Crystal record: Sc4FeCoSi2Ge2 (Cm)

Sc4FeCoSi2Ge2 was built from Sc2FeSiGe (C2/m) by replacing 50% of the Fe by Co in an ordered pattern.

Structure relaxed by r2SCAN in a DFT program. Relaxed separately: the hybrid HSE06 and PBEsol.

Computing times, on virtual CPUs of a shared AMD EPYC server
Method | k-points | One run
r2SCAN | 9×9×4 | 2.7 min on 1 CPU
PBEsol | 9×9×4 | 1.8 min on 1 CPU
r2SCAN (second run) | 9×9×4 | 1.7 min on 1 CPU
HSE06 | 9×9×4 | 2.1 min on 8 CPUs
HSE12s | 9×9×4 | 2.1 min on 8 CPUs
One run is the wall time to compute the 10-atom cell from scratch, at fixed geometry with those k-points, plus any analysis of its bands, orbitals and charges, which differs between methods.

The properties listed below are for a state with no moment on Co or Fe. HSE06 tends to make a metal's bands too wide and its moments too large, so a GGA is often nearer to measurement. The density of states is a broadened average over interpolated bands, and can be 20% or more from the value at the Fermi level itself.

The crystal is monoclinic (Cm). Its primitive cell in JSON:
{"lattice_angstrom": [[4.9458, -1.9821, -0.0163], [4.9458, 1.9821, -0.0163], [-4.5515, 0.0, 8.3774]], "species": ["Si", "Si", "Sc", "Sc", "Sc", "Sc", "Co", "Fe", "Ge", "Ge"], "fractional": [[0.3519, 0.3519, 0.4319], [0.6463, 0.6463, 0.5676], [0.0028, 0.0028, 0.3337], [0.998, 0.998, 0.6661], [0.1828, 0.1828, 0.1098], [0.8167, 0.8167, 0.8892], [0.2689, 0.2689, 0.62], [0.7311, 0.7311, 0.3815], [0.4837, 0.4837, 0.1284], [0.5178, 0.5178, 0.8717]]}

At 0 K, PBEsol finds no imaginary vibration at the zone centre.

Property | r2SCAN | HSE06 | PBEsol
Formation energy (eV/atom) | −0.784 | −0.684 | −0.878
Volume per atom (Å³) | 16.40 | 16.30 | 16.06
Bulk modulus (GPa) | 122 | n/a | 124
Density of states within 0.4 eV of E_F (states/eV per atom) | 0.59 | 0.41 | 0.66
Shear modulus (GPa) | 81 | n/a | 78

It has no band gap in r2SCAN. It has none in HSE06 or HSE12s either. The machine-learned potential SevenNet-0 disagrees on the shear modulus, giving 36 GPa.